Relaxed structures: Zr2PdCu3Al2

In Zr2PdCu3Al2, every Cu atom was replaced by Li, Mn, Ag or Au. Each began in the structure of Zr2PdCu3Al2, and the atoms and the lattice relaxed within its symmetry.

Zr2PdCu3Al2 (P3m1), relaxed in PBEsol (our DFT code):
{"group": "P3m1", "cell": {"a": 4.222, "c": 8.037}, "sites": [["Al", "1c", "2/3", "1/3", 0.2355], ["Al", "1c", "2/3", "1/3", 0.7554], ["Cu", "1a", 0, 0, 0.3294], ["Cu", "1b", "1/3", "2/3", 0.1551], ["Cu", "1b", "1/3", "2/3", 0.8339], ["Pd", "1a", 0, 0, 0.6614], ["Zr", "1a", 0, 0, 0], ["Zr", "1b", "1/3", "2/3", 0.4911]]}

Zr2PdCu3Al2 (P3m1), relaxed in SOGGA (VASP):
{"group": "P3m1", "cell": {"a": 4.217, "c": 8.015}, "sites": [["Al", "1c", "2/3", "1/3", 0.2354], ["Al", "1c", "2/3", "1/3", 0.7555], ["Cu", "1a", 0, 0, 0.3295], ["Cu", "1b", "1/3", "2/3", 0.1551], ["Cu", "1b", "1/3", "2/3", 0.8336], ["Pd", "1a", 0, 0, 0.6613], ["Zr", "1a", 0, 0, 0.9999], ["Zr", "1b", "1/3", "2/3", 0.4913]]}

Zr2PdCu3Al2 (P3m1), relaxed in r2SCAN+rVV10 (our DFT code):
{"group": "P3m1", "cell": {"a": 4.226, "c": 8.09}, "sites": [["Al", "1c", "2/3", "1/3", 0.2336], ["Al", "1c", "2/3", "1/3", 0.7585], ["Cu", "1a", 0, 0, 0.3286], ["Cu", "1b", "1/3", "2/3", 0.1558], ["Cu", "1b", "1/3", "2/3", 0.8335], ["Pd", "1a", 0, 0, 0.6609], ["Zr", "1a", 0, 0, 0.9996], ["Zr", "1b", "1/3", "2/3", 0.4911]]}

Zr2PdCu3Al2 (P3m1), relaxed in HSEsol (our DFT code):
{"group": "P3m1", "cell": {"a": 4.223, "c": 8.022}, "sites": [["Al", "1c", "2/3", "1/3", 0.2325], ["Al", "1c", "2/3", "1/3", 0.7549], ["Cu", "1a", 0, 0, 0.3301], ["Cu", "1b", "1/3", "2/3", 0.1555], ["Cu", "1b", "1/3", "2/3", 0.8337], ["Pd", "1a", 0, 0, 0.6626], ["Zr", "1a", 0, 0, 0.9999], ["Zr", "1b", "1/3", "2/3", 0.4926]]}

Zr2PdCu3Al2 (P3m1), relaxed in HSE06 (our DFT code):
{"group": "P3m1", "cell": {"a": 4.257, "c": 8.097}, "sites": [["Al", "1c", "2/3", "1/3", 0.2321], ["Al", "1c", "2/3", "1/3", 0.7543], ["Cu", "1a", 0, 0, 0.3303], ["Cu", "1b", "1/3", "2/3", 0.1556], ["Cu", "1b", "1/3", "2/3", 0.8338], ["Pd", "1a", 0, 0, 0.6629], ["Zr", "1a", 0, 0, 0.9997], ["Zr", "1b", "1/3", "2/3", 0.493]]}

Zr2PdLi3Al2 (P3m1), relaxed in PBEsol (our DFT code):
{"group": "P3m1", "cell": {"a": 4.37, "c": 7.985}, "sites": [["Al", "1c", "2/3", "1/3", 0.2236], ["Al", "1c", "2/3", "1/3", 0.7276], ["Li", "1a", 0, 0, 0.3431], ["Li", "1b", "1/3", "2/3", 0.1593], ["Li", "1b", "1/3", "2/3", 0.8356], ["Pd", "1a", 0, 0, 0.669], ["Zr", "1a", 0, 0, 0.0016], ["Zr", "1b", "1/3", "2/3", 0.5019]]}

Zr2PdLi3Al2 (P3m1), relaxed in SOGGA (VASP):
{"group": "P3m1", "cell": {"a": 4.362, "c": 7.956}, "sites": [["Al", "1c", "2/3", "1/3", 0.2261], ["Al", "1c", "2/3", "1/3", 0.7293], ["Li", "1a", 0, 0, 0.3427], ["Li", "1b", "1/3", "2/3", 0.1583], ["Li", "1b", "1/3", "2/3", 0.835], ["Pd", "1a", 0, 0, 0.6683], ["Zr", "1a", 0, 0, 0.0009], ["Zr", "1b", "1/3", "2/3", 0.5011]]}

Zr2PdLi3Al2 (P3m1), relaxed in r2SCAN+rVV10 (our DFT code):
{"group": "P3m1", "cell": {"a": 4.385, "c": 8.036}, "sites": [["Al", "1c", "2/3", "1/3", 0.2251], ["Al", "1c", "2/3", "1/3", 0.7254], ["Li", "1a", 0, 0, 0.3439], ["Li", "1b", "1/3", "2/3", 0.1595], ["Li", "1b", "1/3", "2/3", 0.8343], ["Pd", "1a", 0, 0, 0.6701], ["Zr", "1a", 0, 0, 0.0023], ["Zr", "1b", "1/3", "2/3", 0.5011]]}

Zr2PdLi3Al2 (P3m1), relaxed in HSEsol (our DFT code):
{"group": "P3m1", "cell": {"a": 4.362, "c": 7.969}, "sites": [["Al", "1c", "2/3", "1/3", 0.2193], ["Al", "1c", "2/3", "1/3", 0.7285], ["Li", "1a", 0, 0, 0.3435], ["Li", "1b", "1/3", "2/3", 0.1598], ["Li", "1b", "1/3", "2/3", 0.8362], ["Pd", "1a", 0, 0, 0.6696], ["Zr", "1a", 0, 0, 0.0011], ["Zr", "1b", "1/3", "2/3", 0.5037]]}

Zr2PdLi3Al2 (P3m1), relaxed in HSE06 (our DFT code) (doubtful: this method may have relaxed the cell to another structure than the given one):
{"group": "P3m1", "cell": {"a": 4.424, "c": 8.411}, "sites": [["Al", "1c", "2/3", "1/3", 0.1403], ["Al", "1c", "2/3", "1/3", 0.7603], ["Li", "1a", 0, 0, 0.3317], ["Li", "1b", "1/3", "2/3", 0.1748], ["Li", "1b", "1/3", "2/3", 0.861], ["Pd", "1a", 0, 0, 0.6625], ["Zr", "1a", 0, 0, 0.9857], ["Zr", "1b", "1/3", "2/3", 0.5453]]}

Zr2PdMn3Al2 (P3m1), spin-polarized, relaxed in SOGGA (VASP):
{"group": "P3m1", "cell": {"a": 4.25, "c": 8.148}, "sites": [["Al", "1c", "2/3", "1/3", 0.2384], ["Al", "1c", "2/3", "1/3", 0.7443], ["Mn", "1a", 0, 0, 0.3198], ["Mn", "1b", "1/3", "2/3", 0.1697], ["Mn", "1b", "1/3", "2/3", 0.8347], ["Pd", "1a", 0, 0, 0.6584], ["Zr", "1a", 0, 0, 0.0046], ["Zr", "1b", "1/3", "2/3", 0.4917]]}

Zr2PdMn3Al2 (P3m1), spin-polarized, relaxed in r2SCAN+rVV10 (our DFT code):
{"group": "P3m1", "cell": {"a": 4.319, "c": 8.509}, "sites": [["Al", "1c", "2/3", "1/3", 0.2387], ["Al", "1c", "2/3", "1/3", 0.7302], ["Mn", "1a", 0, 0, 0.3254], ["Mn", "1b", "1/3", "2/3", 0.1703], ["Mn", "1b", "1/3", "2/3", 0.833], ["Pd", "1a", 0, 0, 0.6599], ["Zr", "1a", 0, 0, 0.003], ["Zr", "1b", "1/3", "2/3", 0.5012]]}

Zr2PdMn3Al2 (P3m1), spin-polarized, relaxed in HSEsol (our DFT code):
{"group": "P3m1", "cell": {"a": 4.342, "c": 8.546}, "sites": [["Al", "1c", "2/3", "1/3", 0.242], ["Al", "1c", "2/3", "1/3", 0.7153], ["Mn", "1a", 0, 0, 0.3286], ["Mn", "1b", "1/3", "2/3", 0.1726], ["Mn", "1b", "1/3", "2/3", 0.8327], ["Pd", "1a", 0, 0, 0.6623], ["Zr", "1a", 0, 0, 0.0034], ["Zr", "1b", "1/3", "2/3", 0.5045]]}

Zr2PdMn3Al2 (P3m1), spin-polarized, relaxed in HSE06 (our DFT code):
{"group": "P3m1", "cell": {"a": 4.383, "c": 8.651}, "sites": [["Al", "1c", "2/3", "1/3", 0.243], ["Al", "1c", "2/3", "1/3", 0.7125], ["Mn", "1a", 0, 0, 0.3294], ["Mn", "1b", "1/3", "2/3", 0.1729], ["Mn", "1b", "1/3", "2/3", 0.8323], ["Pd", "1a", 0, 0, 0.6626], ["Zr", "1a", 0, 0, 0.0039], ["Zr", "1b", "1/3", "2/3", 0.505]]}

Zr2PdAg3Al2 (P3m1), relaxed in PBEsol (our DFT code):
{"group": "P3m1", "cell": {"a": 4.406, "c": 8.458}, "sites": [["Ag", "1a", 0, 0, 0.3376], ["Ag", "1b", "1/3", "2/3", 0.1591], ["Ag", "1b", "1/3", "2/3", 0.8332], ["Al", "1c", "2/3", "1/3", 0.2428], ["Al", "1c", "2/3", "1/3", 0.7225], ["Pd", "1a", 0, 0, 0.6692], ["Zr", "1a", 0, 0, 0.995], ["Zr", "1b", "1/3", "2/3", 0.5022]]}

Zr2PdAg3Al2 (P3m1), relaxed in SOGGA (VASP):
{"group": "P3m1", "cell": {"a": 4.395, "c": 8.425}, "sites": [["Ag", "1a", 0, 0, 0.3371], ["Ag", "1b", "1/3", "2/3", 0.1594], ["Ag", "1b", "1/3", "2/3", 0.8331], ["Al", "1c", "2/3", "1/3", 0.2434], ["Al", "1c", "2/3", "1/3", 0.7233], ["Pd", "1a", 0, 0, 0.6687], ["Zr", "1a", 0, 0, 0.9948], ["Zr", "1b", "1/3", "2/3", 0.502]]}

Zr2PdAg3Al2 (P3m1), relaxed in r2SCAN+rVV10 (our DFT code):
{"group": "P3m1", "cell": {"a": 4.419, "c": 8.506}, "sites": [["Ag", "1a", 0, 0, 0.3381], ["Ag", "1b", "1/3", "2/3", 0.1585], ["Ag", "1b", "1/3", "2/3", 0.833], ["Al", "1c", "2/3", "1/3", 0.2452], ["Al", "1c", "2/3", "1/3", 0.719], ["Pd", "1a", 0, 0, 0.6701], ["Zr", "1a", 0, 0, 0.9956], ["Zr", "1b", "1/3", "2/3", 0.502]]}

Zr2PdAg3Al2 (P3m1), relaxed in HSEsol (our DFT code):
{"group": "P3m1", "cell": {"a": 4.405, "c": 8.432}, "sites": [["Ag", "1a", 0, 0, 0.3382], ["Ag", "1b", "1/3", "2/3", 0.1593], ["Ag", "1b", "1/3", "2/3", 0.8329], ["Al", "1c", "2/3", "1/3", 0.2427], ["Al", "1c", "2/3", "1/3", 0.7204], ["Pd", "1a", 0, 0, 0.6703], ["Zr", "1a", 0, 0, 0.995], ["Zr", "1b", "1/3", "2/3", 0.5027]]}

Zr2PdAg3Al2 (P3m1), relaxed in HSE06 (our DFT code):
{"group": "P3m1", "cell": {"a": 4.442, "c": 8.511}, "sites": [["Ag", "1a", 0, 0, 0.3388], ["Ag", "1b", "1/3", "2/3", 0.1593], ["Ag", "1b", "1/3", "2/3", 0.8331], ["Al", "1c", "2/3", "1/3", 0.2434], ["Al", "1c", "2/3", "1/3", 0.7175], ["Pd", "1a", 0, 0, 0.671], ["Zr", "1a", 0, 0, 0.9952], ["Zr", "1b", "1/3", "2/3", 0.5033]]}

Zr2PdAu3Al2 (P3m1), relaxed in PBEsol (our DFT code):
{"group": "P3m1", "cell": {"a": 4.386, "c": 8.534}, "sites": [["Al", "1c", "2/3", "1/3", 0.2482], ["Al", "1c", "2/3", "1/3", 0.7303], ["Au", "1a", 0, 0, 0.34], ["Au", "1b", "1/3", "2/3", 0.1555], ["Au", "1b", "1/3", "2/3", 0.8277], ["Pd", "1a", 0, 0, 0.6671], ["Zr", "1a", 0, 0, 0.9941], ["Zr", "1b", "1/3", "2/3", 0.4987]]}

Zr2PdAu3Al2 (P3m1), relaxed in SOGGA (VASP):
{"group": "P3m1", "cell": {"a": 4.375, "c": 8.494}, "sites": [["Al", "1c", "2/3", "1/3", 0.248], ["Al", "1c", "2/3", "1/3", 0.7312], ["Au", "1a", 0, 0, 0.339], ["Au", "1b", "1/3", "2/3", 0.1562], ["Au", "1b", "1/3", "2/3", 0.8281], ["Pd", "1a", 0, 0, 0.6666], ["Zr", "1a", 0, 0, 0.994], ["Zr", "1b", "1/3", "2/3", 0.4987]]}

Zr2PdAu3Al2 (P3m1), relaxed in r2SCAN+rVV10 (our DFT code):
{"group": "P3m1", "cell": {"a": 4.391, "c": 8.589}, "sites": [["Al", "1c", "2/3", "1/3", 0.2487], ["Al", "1c", "2/3", "1/3", 0.7301], ["Au", "1a", 0, 0, 0.3408], ["Au", "1b", "1/3", "2/3", 0.1544], ["Au", "1b", "1/3", "2/3", 0.8273], ["Pd", "1a", 0, 0, 0.6674], ["Zr", "1a", 0, 0, 0.9945], ["Zr", "1b", "1/3", "2/3", 0.4984]]}

Zr2PdAu3Al2 (P3m1), relaxed in HSEsol (our DFT code):
{"group": "P3m1", "cell": {"a": 4.383, "c": 8.484}, "sites": [["Al", "1c", "2/3", "1/3", 0.2496], ["Al", "1c", "2/3", "1/3", 0.7299], ["Au", "1a", 0, 0, 0.3391], ["Au", "1b", "1/3", "2/3", 0.1559], ["Au", "1b", "1/3", "2/3", 0.8275], ["Pd", "1a", 0, 0, 0.6677], ["Zr", "1a", 0, 0, 0.9936], ["Zr", "1b", "1/3", "2/3", 0.4985]]}

Zr2PdAu3Al2 (P3m1), relaxed in HSE06 (our DFT code):
{"group": "P3m1", "cell": {"a": 4.414, "c": 8.554}, "sites": [["Al", "1c", "2/3", "1/3", 0.2496], ["Al", "1c", "2/3", "1/3", 0.7296], ["Au", "1a", 0, 0, 0.3397], ["Au", "1b", "1/3", "2/3", 0.1553], ["Au", "1b", "1/3", "2/3", 0.8273], ["Pd", "1a", 0, 0, 0.6681], ["Zr", "1a", 0, 0, 0.9937], ["Zr", "1b", "1/3", "2/3", 0.4983]]}

Zr2PdLi3Al2 (P3m1), held on the lattice of Zr2PdCu3Al2, relaxed in r2SCAN (our DFT code):
{"group": "P3m1", "cell": {"a": 4.238, "c": 8.114}, "sites": [["Al", "1c", "2/3", "1/3", 0.228], ["Al", "1c", "2/3", "1/3", 0.738], ["Li", "1a", 0, 0, 0.3398], ["Li", "1b", "1/3", "2/3", 0.1583], ["Li", "1b", "1/3", "2/3", 0.831], ["Pd", "1a", 0, 0, 0.6671], ["Zr", "1a", 0, 0, 0.003], ["Zr", "1b", "1/3", "2/3", 0.4964]]}

Zr2PdLi3Al2 (P3m1), held on the lattice of Zr2PdCu3Al2, relaxed in PBEsol (our DFT code):
{"group": "P3m1", "cell": {"a": 4.221, "c": 8.038}, "sites": [["Al", "1c", "2/3", "1/3", 0.2273], ["Al", "1c", "2/3", "1/3", 0.7413], ["Li", "1a", 0, 0, 0.3391], ["Li", "1b", "1/3", "2/3", 0.1574], ["Li", "1b", "1/3", "2/3", 0.8319], ["Pd", "1a", 0, 0, 0.6658], ["Zr", "1a", 0, 0, 0.0018], ["Zr", "1b", "1/3", "2/3", 0.497]]}

Zr2PdLi3Al2 (P3m1), held on the lattice of Zr2PdCu3Al2, relaxed in SOGGA (VASP):
{"group": "P3m1", "cell": {"a": 4.217, "c": 8.015}, "sites": [["Al", "1c", "2/3", "1/3", 0.2287], ["Al", "1c", "2/3", "1/3", 0.742], ["Li", "1a", 0, 0, 0.3391], ["Li", "1b", "1/3", "2/3", 0.1568], ["Li", "1b", "1/3", "2/3", 0.8316], ["Pd", "1a", 0, 0, 0.6652], ["Zr", "1a", 0, 0, 0.0014], ["Zr", "1b", "1/3", "2/3", 0.4968]]}

Zr2PdLi3Al2 (P3m1), held on the lattice of Zr2PdCu3Al2, relaxed in r2SCAN+rVV10 (our DFT code):
{"group": "P3m1", "cell": {"a": 4.226, "c": 8.09}, "sites": [["Al", "1c", "2/3", "1/3", 0.2291], ["Al", "1c", "2/3", "1/3", 0.7396], ["Li", "1a", 0, 0, 0.3396], ["Li", "1b", "1/3", "2/3", 0.1576], ["Li", "1b", "1/3", "2/3", 0.8307], ["Pd", "1a", 0, 0, 0.6664], ["Zr", "1a", 0, 0, 0.0029], ["Zr", "1b", "1/3", "2/3", 0.4957]]}

Zr2PdLi3Al2 (P3m1), held on the lattice of Zr2PdCu3Al2, relaxed in HSEsol (our DFT code):
{"group": "P3m1", "cell": {"a": 4.223, "c": 8.022}, "sites": [["Al", "1c", "2/3", "1/3", 0.2235], ["Al", "1c", "2/3", "1/3", 0.7386], ["Li", "1a", 0, 0, 0.3399], ["Li", "1b", "1/3", "2/3", 0.1587], ["Li", "1b", "1/3", "2/3", 0.8327], ["Pd", "1a", 0, 0, 0.6677], ["Zr", "1a", 0, 0, 0.0016], ["Zr", "1b", "1/3", "2/3", 0.499]]}

Zr2PdLi3Al2 (P3m1), held on the lattice of Zr2PdCu3Al2, relaxed in HSE06 (our DFT code):
{"group": "P3m1", "cell": {"a": 4.256, "c": 8.098}, "sites": [["Al", "1c", "2/3", "1/3", 0.2224], ["Al", "1c", "2/3", "1/3", 0.7372], ["Li", "1a", 0, 0, 0.3398], ["Li", "1b", "1/3", "2/3", 0.1595], ["Li", "1b", "1/3", "2/3", 0.833], ["Pd", "1a", 0, 0, 0.6683], ["Zr", "1a", 0, 0, 0.0017], ["Zr", "1b", "1/3", "2/3", 0.4999]]}
